Relaxed structures: Ba2ZrTiO6

One point defect at a time was put into Ba2ZrTiO6: Ti-on-Zr antisite; Ti vacancy. The perfect cell has 40 atoms. Its lattice was held, and the atoms relaxed.

A neutral Ti-on-Zr antisite in Ba2ZrTiO6 (Fm-3m), 40-atom cell, relaxed in r2SCAN (VASP):
{"group": "R3m", "cell": {"a": 11.59, "c": 14.195}, "sites": [["Ba", "3a", 0, 0, 0.0213], ["Ba", "3a", 0, 0, 0.5192], ["Ba", "9b", 0.0037, 0.5019, 0.0208], ["Ba", "9b", 0.1677, 0.3354, 0.8553], ["O", "9b", 0.081, 0.162, 0.6883], ["O", "9b", 0.0852, 0.1704, 0.1815], ["O", "9b", 0.1604, 0.0802, 0.3468], ["O", "9b", 0.1623, 0.0811, 0.8505], ["O", "18c", 0.0058, 0.2541, 0.0208], ["O", "18c", 0.087, 0.4152, 0.1822], ["Ti", "3a", 0, 0, 0.2812], ["Ti", "3a", 0, 0, 0.7704], ["Ti", "9b", 0.0098, 0.5049, 0.7747], ["Zr", "9b", 0.0007, 0.5004, 0.2703]]}
